Crystal record: Na2ScSbSeS3 (Pm)

Na2ScSbSeS3 was modelled from Na2ScSbSe4 (P2/m) by replacing 75% of the Se by S in an ordered pattern.

Structure relaxed by PBEsol in the program VASP. Also run on that structure: the hybrid HSE06 (VASP). Relaxed separately: the machine-learned potential PET-OMat-S+D3(BJ).

Computing times, on virtual CPUs of a shared Intel Xeon server
Method | k-points | One run
PBEsol (VASP) | 4×6×4 | 76 s on 1 CPU
HSE06 (VASP) | 2×4×2 | 3.5 min on 4 CPUs
DD-r2SCANH (VASP) | 2×4×2 | 3.5 min on 4 CPUs
PET-OMat-S+D3(BJ) | n/a | under 1 s on 1 CPU
One run is the wall time to compute the 8-atom cell from scratch, at fixed geometry with those k-points, plus any analysis of its bands, orbitals and charges, which differs between methods. One run of DD-r2SCANH (VASP) leaves out the run for its permittivity.

Spin-orbit coupling is left out of the properties listed below, though the crystal holds Sb. The formation energy's elemental references include the S8 molecule.

Property | PBEsol | HSE06 | PET-OMat-S+D3(BJ)
Band gap (eV) | 1.25 | 2.02 | n/a
Formation energy (eV/atom) | −1.193 | n/a | −1.289
Volume per atom (Å³) | 21.77 | n/a | 21.47
Mean static permittivity | 28.1 | n/a | n/a
Bulk modulus (GPa) | 48 | n/a | 49

In PBEsol the gap is indirect; the valence edge is mainly S p, Se p and Sb s; the conduction edge is mainly Sc d.

At 0 K, PBEsol finds no imaginary vibration at the zone centre. Its PBEsol energy of mixing from Na2ScSbSe4 and Na2ScSbS4 in the P2/m structure is +6 meV/atom.

data_Na2ScSbSeS3
_symmetry_space_group_name_H-M 'Pm'
_symmetry_Int_Tables_number 6
_cell_length_a 6.786
_cell_length_b 3.864
_cell_length_c 7.011
_cell_angle_alpha 90
_cell_angle_beta 108.71
_cell_angle_gamma 90
loop_
_atom_site_label
_atom_site_fract_x
_atom_site_fract_y
_atom_site_fract_z
Na1 0.0073 0 0.9976
Na2 0.4903 0.5 0.9891
Sc1 0.0059 0.5 0.5106
S1 0.2271 0 0.7192
Se1 0.765 0 0.2724
S2 0.2454 0.5 0.2842
S3 0.7583 0.5 0.7247
Sb1 0.5007 0 0.5021